Relaxed structures: MnFeP

One point defect at a time was put into MnFeP: P vacancy (next to 3 Fe and 6 Mn); P-on-Fe antisite. The perfect cell has 27 atoms. Its lattice was held, and the atoms relaxed.

MnFeP (P-62m), spin-polarized, relaxed in PBEsol:
{"group": "P-62m", "cell": {"a": 5.926, "c": 3.276}, "sites": [["Fe", "3f", 0, 0.254, 0], ["Mn", "3g", 0, 0.5947, 0.5], ["P", "1b", 0, 0, 0.5], ["P", "2c", "1/3", "2/3", 0]]}

A neutral P vacancy (next to 3 Fe and 6 Mn) in MnFeP (P-62m), 27-atom cell, spin-polarized, relaxed in r2SCAN:
{"group": "R3", "cell": {"a": 10.574, "c": 9.611}, "sites": [["Fe", "9b", 0.0844, 0.8415, 0.5014], ["Fe", "9b", 0.0845, 0.8393, 0.1684], ["Fe", "9b", 0.0864, 0.5802, 0.4964], ["Mn", "9b", 0.1952, 0.4608, 0.3328], ["Mn", "9b", 0.1973, 0.4642, 0.0034], ["Mn", "9b", 0.198, 0.0661, 0.998], ["P", "3a", 0, 0, 0.1739], ["P", "3a", 0, 0, 0.8243], ["P", "9b", 0.0001, 0.6651, 0.6666], ["P", "9b", 0.0012, 0.3359, 0.8335]]}

A neutral P vacancy (next to 3 Fe and 6 Mn) in MnFeP (P-62m), 27-atom cell, spin-polarized, relaxed in PBEsol:
{"group": "R3", "cell": {"a": 10.264, "c": 9.827}, "sites": [["Fe", "9b", 0.0811, 0.8363, 0.8452], ["Fe", "9b", 0.0832, 0.8409, 0.1689], ["Fe", "9b", 0.0854, 0.5806, 0.1518], ["Mn", "9b", 0.1888, 0.4579, 0.6718], ["Mn", "9b", 0.1897, 0.0574, 0.6635], ["Mn", "9b", 0.1918, 0.4573, 0.999], ["P", "3a", 0, 0, 0.4872], ["P", "3a", 0, 0, 0.8459], ["P", "9b", 0.0035, 0.3365, 0.5006], ["P", "9b", 0.0073, 0.6825, 0.6659]]}

A neutral P-on-Fe antisite in MnFeP (P-62m), 27-atom cell, spin-polarized, relaxed in r2SCAN:
27
Lattice="6.1049 0 3.2037 -3.0524 5.287 3.2037 -3.0524 -5.287 3.2037" pbc="T T T"
Fe -1.525 0 1.622
Mn -1.27 -2.091 3.173
P 0.055 0 3.189
Mn 2.564 0 3.157
Mn -1.27 2.091 3.173
Fe 0.84 -1.379 4.732
Fe -1.521 0 4.74
Fe 0.84 1.379 4.732
P 3.057 -1.776 4.79
P -3.066 -1.736 4.81
P -3.066 1.736 4.81
P 3.057 1.776 4.79
Fe -2.264 -3.883 4.86
P -0.149 -3.345 4.864
P -0.149 3.345 4.864
Fe -2.264 3.883 4.86
P 0.145 0 6.321
Mn 1.841 -3.204 6.407
Mn 2.513 0 6.385
Mn 1.841 3.204 6.407
Mn -1.306 -1.949 6.474
P -5.976 0 6.473
Mn -3.562 0 6.455
Mn -1.306 1.949 6.474
Fe 0.783 -1.355 8.003
P -1.836 0 8
Fe 0.783 1.355 8.003

A neutral P-on-Fe antisite in MnFeP (P-62m), 27-atom cell, spin-polarized, relaxed in PBEsol:
27
Lattice="5.9257 0 3.2755 -2.9629 5.1318 3.2755 -2.9629 -5.1318 3.2755" pbc="T T T"
P 0.301 0 0.204
Fe 0.713 -1.428 1.853
Fe 0.713 1.428 1.853
Mn 2.638 0 3.037
Mn -1.372 -2.05 3.275
P -0.182 0 3.252
Mn -1.372 2.05 3.275
Fe 0.821 -1.315 4.679
Fe 0.821 1.315 4.679
P 2.974 -1.7 4.848
Fe 4.46 0 4.783
P 2.974 1.7 4.848
P -0.144 -3.236 4.94
P -0.144 3.236 4.94
P -3.053 -1.624 4.953
Fe -1.493 0 4.977
P -3.053 1.624 4.953
P 0.26 0 6.375
Mn 1.742 -3.079 6.505
Mn 2.455 0 6.488
Mn 1.742 3.079 6.505
Mn -1.243 -1.877 6.594
Mn -1.243 1.877 6.594
Mn -3.321 0 6.85
Fe 0.66 -1.25 8.214
P -1.39 0 8.247
Fe 0.66 1.25 8.214
